FePt4Pd (P4/mmm)

The starting structure is a calculated one from the Alexandria database (agm005736580).

PBEsol: plane-wave DFT (our DFT code), gave the structure
HSE06: hybrid DFT (our DFT code), at the PBEsol geometry
MACE-MPA-0: machine-learned potential, relaxed for itself
r2SCAN: meta-GGA DFT (our DFT code), relaxed for itself

Computing times, on virtual CPUs of a shared AMD EPYC server
Method | k-points | One run
PBEsol (our DFT code) | 15×15×4 | 78 s on 1 CPU
OFR2 (VASP) | 15×15×4 | not given
r2SCAN (our DFT code) | 15×15×4 | 60 s on 1 CPU
HSE06 (our DFT code) | 14×14×4 | 44 s on 16 CPUs
HISS (our DFT code) | 14×14×4 | 51 s on 16 CPUs
MACE-MPA-0 | n/a | under 1 s on 1 CPU
PBEsol+DMFT (w2dynamics) | 12×12×4 | not given
One run is the wall time to compute the 6-atom cell from scratch, at fixed geometry with those k-points, plus any analysis of its bands, orbitals and charges, which differs between methods. DMFT's k-points and times are for primitive cells, which can have fewer atoms, and one run covers its bands and all the iterations of its loop.

HSE06 tends to make a metal's bands too wide and its moments too large, so a GGA is often nearer to measurement. The density of states is a broadened average over interpolated bands, and can be 20% or more from the value at the Fermi level itself. Bulk FePt4Pd was computed with parallel spins. At its relaxed geometry under PBEsol, the lower of two antiparallel starts ends within 15 meV per magnetic atom, so the true order is left open.

data_FePt4Pd
_symmetry_space_group_name_H-M 'P4/mmm'
_symmetry_Int_Tables_number 123
_cell_length_a 2.723
_cell_length_b 2.723
_cell_length_c 11.649
_cell_angle_alpha 90
_cell_angle_beta 90
_cell_angle_gamma 90
loop_
_atom_site_label
_atom_site_fract_x
_atom_site_fract_y
_atom_site_fract_z
Fe1 0 0 0
Pd1 0.5 0.5 0.5
Pt1 0 0 0.3294
Pt2 0.5 0.5 0.1532

At 0 K, PBEsol finds no imaginary vibration at the zone centre.

Property | Method and value
Formation energy (eV/atom) | PBEsol gives −0.107, MACE-MPA-0 gives −0.134
Spin moment per atom (μB) | PBEsol gives 0.59, HSE06 gives 0.87, r2SCAN gives 0.76
Volume per atom (Å³) | PBEsol gives 14.40, MACE-MPA-0 gives 15.10
Bulk modulus (GPa) | PBEsol gives 251, MACE-MPA-0 gives 230
Density of states at E_F (states/eV per atom) | PBEsol gives 1.31, HSE06 gives 0.55, r2SCAN gives 1.11
Shear modulus (GPa) | PBEsol gives 81, MACE-MPA-0 gives 74
Debye temperature from elasticity (K) | PBEsol gives 291, MACE-MPA-0 gives 281

It has no band gap in PBEsol, and the states at the Fermi level are mainly Pt d and Pd d. It has none in HSE06 or HISS either. Dynamical mean-field theory (PBEsol+DMFT in w2dynamics; U = 6.6 eV and J = 0.82 eV on Fe d; U = 5.1 eV and J = 0.7 eV on Pd d) describes the paramagnet at 600 K. Such results depend on U and J. The paramagnet is a bad metal, in which d electrons of Fe scatter too strongly to form quasiparticles, so it has no mass enhancement. It has unscreened d moments of up to 2.6 μB.